Al2NBr (P-6m2)

This crystal was modelled from Ga2NBr (P-6m2; itself made from GaS by substitution) by replacing Ga by Al.

We optimised the atoms and lattice with plane-wave r2SCAN+rVV10, keeping the symmetry. For comparison we relaxed it with rVV10.

Computing times, on virtual CPUs of a shared Intel Xeon (Granite Rapids) server
Method | k-points | One run
r2SCAN+rVV10 | 14×14×2 | 1.7 min on 1 CPU
rVV10 | 14×14×2 | 64 s on 1 CPU
r2SCAN | 14×14×2 | 27 s on 1 CPU
One run is the wall time to compute the 8-atom cell from scratch, at fixed geometry with those k-points, plus any analysis of its bands, orbitals and charges, which differs between methods.

A machine-learned potential finds that this structure, once disturbed, distorts and gains at least 221 meV per atom. The density of states is a broadened average over interpolated bands, and can be 20% or more from the value at the Fermi level itself. The formation energy's elemental references include the Br2 molecule.

The crystal is hexagonal (P-6m2). Its primitive cell in extended XYZ format, in Å:
8
Lattice="3.18 0 0 -1.59 2.754 0 0 0 18.0788" pbc="T T T"
N 0 1.836 2.013
N 0 1.836 16.066
Al 0 0 2.017
Al 0 1.836 10.939
Al 0 1.836 7.139
Al 0 0 16.062
Br 0 0 12.794
Br 0 0 5.285

Property | r2SCAN+rVV10 | rVV10
Formation energy (eV/atom) | −0.616 | −0.623
Volume per atom (Å³) | 19.79 | 20.75
Density of states at E_F (states/eV per atom) | 0.09 | 0.06

It has no band gap in r2SCAN+rVV10, and the states at the Fermi level are mainly Al p and Br p.